Relaxed structures: InSe

In InSe, one In atom in 16 (site 2 of 2) was replaced by Ti, Co or Ni. All runs used one cell of 32 atoms, in which the atoms and the lattice relaxed.

InSe (P-6m2), relaxed in BEEF-vdW (VASP):
{"group": "P-6m2", "cell": {"a": 4.127, "c": 18.007}, "sites": [["In", "2g", 0, 0, 0.0793], ["In", "2h", "1/3", "2/3", 0.4207], ["Se", "2g", 0, 0, 0.3498], ["Se", "2i", "2/3", "1/3", 0.1502]]}

Ti substituting for In (site 2 of 2) in InSe (P-6m2), 1 in 16, spin-polarized, relaxed in r2SCAN+D3(BJ) (our DFT code):
{"group": "P3m1", "cell": {"a": 8.029, "c": 16.876}, "sites": [["In", "1a", 0, 0, 0.5648], ["In", "1b", "1/3", "2/3", 0.0824], ["In", "1b", "1/3", "2/3", 0.9176], ["In", "3d", 0.0055, 0.5027, 0.4231], ["In", "3d", 0.3342, 0.1671, 0.9172], ["In", "3d", 0.3342, 0.1671, 0.0822], ["In", "3d", 0.5017, 0.0034, 0.5881], ["Se", "1b", "1/3", "2/3", 0.3438], ["Se", "1b", "1/3", "2/3", 0.6602], ["Se", "1c", "2/3", "1/3", 0.158], ["Se", "1c", "2/3", "1/3", 0.8415], ["Se", "3d", 0.1665, 0.3331, 0.1573], ["Se", "3d", 0.1667, 0.3335, 0.8427], ["Se", "3d", 0.3216, 0.1608, 0.6565], ["Se", "3d", 0.3321, 0.166, 0.3452], ["Ti", "1a", 0, 0, 0.3951]]}

Ti substituting for In (site 2 of 2) in InSe (P-6m2), 1 in 16, spin-polarized, relaxed in rVV10 (our DFT code):
{"group": "P3m1", "cell": {"a": 8.227, "c": 16.712}, "sites": [["In", "1a", 0, 0, 0.5635], ["In", "1b", "1/3", "2/3", 0.084], ["In", "1b", "1/3", "2/3", 0.9147], ["In", "3d", 0.0094, 0.5047, 0.422], ["In", "3d", 0.3345, 0.1673, 0.0843], ["In", "3d", 0.3345, 0.1673, 0.9145], ["In", "3d", 0.5017, 0.0034, 0.592], ["Se", "1b", "1/3", "2/3", 0.338], ["Se", "1b", "1/3", "2/3", 0.6655], ["Se", "1c", "2/3", "1/3", 0.1625], ["Se", "1c", "2/3", "1/3", 0.8365], ["Se", "3d", 0.1665, 0.333, 0.8381], ["Se", "3d", 0.1667, 0.3334, 0.1611], ["Se", "3d", 0.3189, 0.1594, 0.6599], ["Se", "3d", 0.3269, 0.1634, 0.343], ["Ti", "1a", 0, 0, 0.3905]]}

Ti substituting for In (site 2 of 2) in InSe (P-6m2), 1 in 16, spin-polarized, relaxed in BEEF-vdW (VASP):
{"group": "P3m1", "cell": {"a": 8.249, "c": 17.937}, "sites": [["In", "1a", 0, 0, 0.5601], ["In", "1b", "1/3", "2/3", 0.0793], ["In", "1b", "1/3", "2/3", 0.9201], ["In", "3d", 0.0081, 0.504, 0.4264], ["In", "3d", 0.3338, 0.1669, 0.9199], ["In", "3d", 0.3339, 0.1669, 0.0793], ["In", "3d", 0.5016, 0.0032, 0.5862], ["Se", "1b", "1/3", "2/3", 0.3496], ["Se", "1b", "1/3", "2/3", 0.6545], ["Se", "1c", "2/3", "1/3", 0.151], ["Se", "1c", "2/3", "1/3", 0.8483], ["Se", "3d", 0.1666, 0.3332, 0.1505], ["Se", "3d", 0.1667, 0.3333, 0.849], ["Se", "3d", 0.3205, 0.1603, 0.6494], ["Se", "3d", 0.3277, 0.1638, 0.3527], ["Ti", "1a", 0, 0, 0.3971]]}

Ti substituting for In (site 2 of 2) in InSe (P-6m2), 1 in 16, spin-polarized, relaxed in r2SCAN+rVV10 (our DFT code):
{"group": "P3m1", "cell": {"a": 8.022, "c": 16.844}, "sites": [["In", "1a", 0, 0, 0.5649], ["In", "1b", "1/3", "2/3", 0.0825], ["In", "1b", "1/3", "2/3", 0.9174], ["In", "3d", 0.0054, 0.5027, 0.423], ["In", "3d", 0.3342, 0.1671, 0.917], ["In", "3d", 0.3342, 0.1671, 0.0823], ["In", "3d", 0.5017, 0.0034, 0.5884], ["Se", "1b", "1/3", "2/3", 0.3433], ["Se", "1b", "1/3", "2/3", 0.6608], ["Se", "1c", "2/3", "1/3", 0.1585], ["Se", "1c", "2/3", "1/3", 0.8408], ["Se", "3d", 0.1665, 0.3331, 0.1579], ["Se", "3d", 0.1667, 0.3335, 0.842], ["Se", "3d", 0.3214, 0.1607, 0.6571], ["Se", "3d", 0.3322, 0.1661, 0.3446], ["Ti", "1a", 0, 0, 0.3948]]}

Co substituting for In (site 2 of 2) in InSe (P-6m2), 1 in 16, spin-polarized, relaxed in r2SCAN+D3(BJ) (our DFT code):
{"group": "P3m1", "cell": {"a": 8.047, "c": 16.537}, "sites": [["Co", "1a", 0, 0, 0.4035], ["In", "1a", 0, 0, 0.5644], ["In", "1b", "1/3", "2/3", 0.0855], ["In", "1b", "1/3", "2/3", 0.9173], ["In", "3d", 0.0034, 0.5017, 0.5836], ["In", "3d", 0.0037, 0.5018, 0.4164], ["In", "3d", 0.3349, 0.1674, 0.9171], ["In", "3d", 0.3352, 0.1676, 0.0857], ["Se", "1b", "1/3", "2/3", 0.3386], ["Se", "1b", "1/3", "2/3", 0.6625], ["Se", "1c", "2/3", "1/3", 0.1635], ["Se", "1c", "2/3", "1/3", 0.8393], ["Se", "3d", 0.1663, 0.3327, 0.161], ["Se", "3d", 0.1664, 0.3328, 0.8416], ["Se", "3d", 0.3166, 0.1583, 0.3503], ["Se", "3d", 0.322, 0.161, 0.6527]]}

Co substituting for In (site 2 of 2) in InSe (P-6m2), 1 in 16, spin-polarized, relaxed in rVV10 (our DFT code):
{"group": "P3m1", "cell": {"a": 8.211, "c": 16.454}, "sites": [["Co", "1a", 0, 0, 0.4008], ["In", "1a", 0, 0, 0.5618], ["In", "1b", "1/3", "2/3", 0.0872], ["In", "1b", "1/3", "2/3", 0.9154], ["In", "3d", 0.0012, 0.5006, 0.5862], ["In", "3d", 0.0023, 0.5011, 0.4151], ["In", "3d", 0.3354, 0.1677, 0.9152], ["In", "3d", 0.3357, 0.1678, 0.0876], ["Se", "1b", "1/3", "2/3", 0.3361], ["Se", "1b", "1/3", "2/3", 0.6656], ["Se", "1c", "2/3", "1/3", 0.1683], ["Se", "1c", "2/3", "1/3", 0.8347], ["Se", "3d", 0.1663, 0.3327, 0.8377], ["Se", "3d", 0.1664, 0.3327, 0.1648], ["Se", "3d", 0.3112, 0.1556, 0.347], ["Se", "3d", 0.3195, 0.1597, 0.6563]]}

Co substituting for In (site 2 of 2) in InSe (P-6m2), 1 in 16, spin-polarized, relaxed in BEEF-vdW (VASP):
{"group": "P3m1", "cell": {"a": 8.247, "c": 17.579}, "sites": [["Co", "1a", 0, 0, 0.4068], ["In", "1a", 0, 0, 0.5608], ["In", "1b", "1/3", "2/3", 0.0824], ["In", "1b", "1/3", "2/3", 0.9201], ["In", "3d", 0.0042, 0.5021, 0.5808], ["In", "3d", 0.0048, 0.5024, 0.4195], ["In", "3d", 0.3341, 0.1671, 0.92], ["In", "3d", 0.3343, 0.1672, 0.0826], ["Se", "1b", "1/3", "2/3", 0.3443], ["Se", "1b", "1/3", "2/3", 0.6568], ["Se", "1c", "2/3", "1/3", 0.1561], ["Se", "1c", "2/3", "1/3", 0.8465], ["Se", "3d", 0.1665, 0.333, 0.8477], ["Se", "3d", 0.1665, 0.333, 0.1547], ["Se", "3d", 0.3132, 0.1566, 0.3574], ["Se", "3d", 0.3216, 0.1608, 0.6459]]}

Co substituting for In (site 2 of 2) in InSe (P-6m2), 1 in 16, spin-polarized, relaxed in r2SCAN+rVV10 (our DFT code):
{"group": "P3m1", "cell": {"a": 8.04, "c": 16.501}, "sites": [["Co", "1a", 0, 0, 0.4032], ["In", "1a", 0, 0, 0.5642], ["In", "1b", "1/3", "2/3", 0.0857], ["In", "1b", "1/3", "2/3", 0.9171], ["In", "3d", 0.0032, 0.5016, 0.5839], ["In", "3d", 0.0036, 0.5018, 0.4163], ["In", "3d", 0.335, 0.1675, 0.917], ["In", "3d", 0.3353, 0.1677, 0.0859], ["Se", "1b", "1/3", "2/3", 0.3382], ["Se", "1b", "1/3", "2/3", 0.663], ["Se", "1c", "2/3", "1/3", 0.1643], ["Se", "1c", "2/3", "1/3", 0.8385], ["Se", "3d", 0.1663, 0.3327, 0.1616], ["Se", "3d", 0.1664, 0.3328, 0.841], ["Se", "3d", 0.3167, 0.1583, 0.3496], ["Se", "3d", 0.3216, 0.1608, 0.6533]]}

Co substituting for In (site 2 of 2) in InSe (P-6m2), 1 in 16, spin-polarized, relaxed in HSE06+D3(BJ) (our DFT code):
{"group": "P3m1", "cell": {"a": 7.973, "c": 16.15}, "sites": [["Co", "1a", 0, 0, 0.4004], ["In", "1a", 0, 0, 0.5692], ["In", "1b", "1/3", "2/3", 0.0865], ["In", "1b", "1/3", "2/3", 0.9157], ["In", "3d", 0.0039, 0.502, 0.4155], ["In", "3d", 0.004, 0.502, 0.5854], ["In", "3d", 0.3349, 0.1675, 0.9156], ["In", "3d", 0.3354, 0.1677, 0.0867], ["Se", "1b", "1/3", "2/3", 0.3359], ["Se", "1b", "1/3", "2/3", 0.6661], ["Se", "1c", "2/3", "1/3", 0.1663], ["Se", "1c", "2/3", "1/3", 0.8356], ["Se", "3d", 0.1664, 0.3327, 0.1638], ["Se", "3d", 0.1664, 0.3328, 0.8382], ["Se", "3d", 0.3225, 0.1612, 0.346], ["Se", "3d", 0.3236, 0.1618, 0.6569]]}

Ni substituting for In (site 2 of 2) in InSe (P-6m2), 1 in 16, spin-polarized, relaxed in r2SCAN+D3(BJ) (our DFT code):
{"group": "P3m1", "cell": {"a": 8.048, "c": 16.465}, "sites": [["In", "1a", 0, 0, 0.5569], ["In", "1b", "1/3", "2/3", 0.0862], ["In", "1b", "1/3", "2/3", 0.9174], ["In", "3d", 0.0058, 0.5029, 0.5842], ["In", "3d", 0.006, 0.503, 0.4168], ["In", "3d", 0.3355, 0.1678, 0.9172], ["In", "3d", 0.3359, 0.1679, 0.0865], ["Ni", "1a", 0, 0, 0.3996], ["Se", "1b", "1/3", "2/3", 0.337], ["Se", "1b", "1/3", "2/3", 0.665], ["Se", "1c", "2/3", "1/3", 0.1653], ["Se", "1c", "2/3", "1/3", 0.8383], ["Se", "3d", 0.1662, 0.3324, 0.1619], ["Se", "3d", 0.1663, 0.3326, 0.8415], ["Se", "3d", 0.3132, 0.1566, 0.3534], ["Se", "3d", 0.3172, 0.1586, 0.6499]]}

Ni substituting for In (site 2 of 2) in InSe (P-6m2), 1 in 16, spin-polarized, relaxed in rVV10 (our DFT code):
{"group": "P3m1", "cell": {"a": 8.218, "c": 16.393}, "sites": [["In", "1a", 0, 0, 0.557], ["In", "1b", "1/3", "2/3", 0.0878], ["In", "1b", "1/3", "2/3", 0.9154], ["In", "3d", 0.0029, 0.5014, 0.5865], ["In", "3d", 0.0031, 0.5015, 0.4151], ["In", "3d", 0.3359, 0.1679, 0.9152], ["In", "3d", 0.3363, 0.1681, 0.0883], ["Ni", "1a", 0, 0, 0.3976], ["Se", "1b", "1/3", "2/3", 0.3352], ["Se", "1b", "1/3", "2/3", 0.6673], ["Se", "1c", "2/3", "1/3", 0.1697], ["Se", "1c", "2/3", "1/3", 0.8338], ["Se", "3d", 0.1662, 0.3325, 0.8377], ["Se", "3d", 0.1662, 0.3325, 0.1654], ["Se", "3d", 0.31, 0.155, 0.3492], ["Se", "3d", 0.3167, 0.1584, 0.6546]]}

Ni substituting for In (site 2 of 2) in InSe (P-6m2), 1 in 16, spin-polarized, relaxed in BEEF-vdW (VASP):
{"group": "P3m1", "cell": {"a": 8.254, "c": 17.496}, "sites": [["In", "1a", 0, 0, 0.5559], ["In", "1b", "1/3", "2/3", 0.0832], ["In", "1b", "1/3", "2/3", 0.92], ["In", "3d", 0.0063, 0.5032, 0.4193], ["In", "3d", 0.0069, 0.5035, 0.581], ["In", "3d", 0.3343, 0.1672, 0.92], ["In", "3d", 0.3346, 0.1673, 0.0834], ["Ni", "1a", 0, 0, 0.404], ["Se", "1b", "1/3", "2/3", 0.3427], ["Se", "1b", "1/3", "2/3", 0.6592], ["Se", "1c", "2/3", "1/3", 0.1574], ["Se", "1c", "2/3", "1/3", 0.8459], ["Se", "3d", 0.1664, 0.3329, 0.1556], ["Se", "3d", 0.1664, 0.3329, 0.8475], ["Se", "3d", 0.3116, 0.1558, 0.3599], ["Se", "3d", 0.3185, 0.1593, 0.6438]]}

Ni substituting for In (site 2 of 2) in InSe (P-6m2), 1 in 16, spin-polarized, relaxed in r2SCAN+rVV10 (our DFT code):
{"group": "P3m1", "cell": {"a": 8.041, "c": 16.427}, "sites": [["In", "1a", 0, 0, 0.5565], ["In", "1b", "1/3", "2/3", 0.0864], ["In", "1b", "1/3", "2/3", 0.9172], ["In", "3d", 0.0055, 0.5027, 0.5845], ["In", "3d", 0.006, 0.503, 0.4167], ["In", "3d", 0.3357, 0.1678, 0.9169], ["In", "3d", 0.336, 0.168, 0.0866], ["Ni", "1a", 0, 0, 0.3994], ["Se", "1b", "1/3", "2/3", 0.3365], ["Se", "1b", "1/3", "2/3", 0.6655], ["Se", "1c", "2/3", "1/3", 0.1661], ["Se", "1c", "2/3", "1/3", 0.8375], ["Se", "3d", 0.1662, 0.3324, 0.1625], ["Se", "3d", 0.1663, 0.3326, 0.8409], ["Se", "3d", 0.3129, 0.1564, 0.3529], ["Se", "3d", 0.3167, 0.1583, 0.6505]]}
